Hexagonal ZrNiZnAl from first principles

ZrNiZnAl was built from ZrNiAuAl (P-6m2) by replacing Au by Zn.

Method
Structure relaxed by r2SCAN in a DFT program. Relaxed separately: PBEsol and the machine-learned potential SevenNet-0.

Computing times, on virtual CPUs of a shared AMD EPYC server
Method | k-points | One run
r2SCAN | 10×10×5 | 49 s on 1 CPU
PBEsol | 10×10×5 | 31 s on 1 CPU
r2SCAN+rVV10 | 10×10×5 | 29 s on 1 CPU
HSE06 | 8×8×4 | 54 s on 4 CPUs
HSEsol | 8×8×4 | 50 s on 4 CPUs
SevenNet-0 | n/a | under 1 s on 1 CPU
PBEsol+DMFT (w2dynamics) | 10×10×6 | not given
One run is the wall time to compute the 8-atom cell from scratch, at fixed geometry with those k-points, plus any analysis of its bands, orbitals and charges, which differs between methods. DMFT's k-points and times are for primitive cells, which can have fewer atoms, and one run covers its bands and all the iterations of its loop.

The properties listed below are for a state with no moment on Ni. The resistivity is only the part that phonons cause in a perfect, ordered crystal, by the Boltzmann equation with harmonic phonons and no thermal expansion. In tests, half of 74 compounds measured 1.1 to 2 times r2SCAN's value, or 1.2 to 2.1 times PBEsol's, in part from their defects. A quarter measured more, carbides often several times as much, and a few about a third less than was computed. The mean over directions is the inverse of the mean conductivity, and is near a polycrystal's value.

Properties
Property | Method and value
Formation energy (eV/atom) | r2SCAN gives −0.497, PBEsol gives −0.486, SevenNet-0 gives −0.467
Volume per atom (Å³) | r2SCAN gives 15.42, PBEsol gives 15.18, SevenNet-0 gives 15.77
Resistivity from phonons at 300 K (mean over directions), in μΩ cm | r2SCAN gives 37.2, PBEsol gives 36.7
Bulk modulus (GPa) | PBEsol gives 138, SevenNet-0 gives 138

It has no band gap in r2SCAN, and the states at the Fermi level are mainly Zr d and Ni d. It has none in HSE06 or HSEsol either. Dynamical mean-field theory (PBEsol+DMFT in w2dynamics; U = 8.5 eV and J = 0.93 eV on Ni d) describes the paramagnet at 600 K. Such results depend on U and J. The paramagnet is a Fermi liquid. It has a mass enhancement of 1.1 and no large unscreened d moment.

Stability
At 0 K, r2SCAN finds no imaginary vibration in a supercell of 256 atoms.

Structure
The crystal is hexagonal (P-6m2). Its primitive cell in POSCAR format:
ZrNiZnAl
1.0
4.1993 0 0
-2.0996 3.6367 0
0 0 8.0785
Al Ni Zr Zn
2 2 2 2
Direct
0.6667 0.3333 0.2695
0.6667 0.3333 0.7305
0 0 0.3282
0 0 0.6718
0 0 0
0.3333 0.6667 0.5
0.3333 0.6667 0.162
0.3333 0.6667 0.838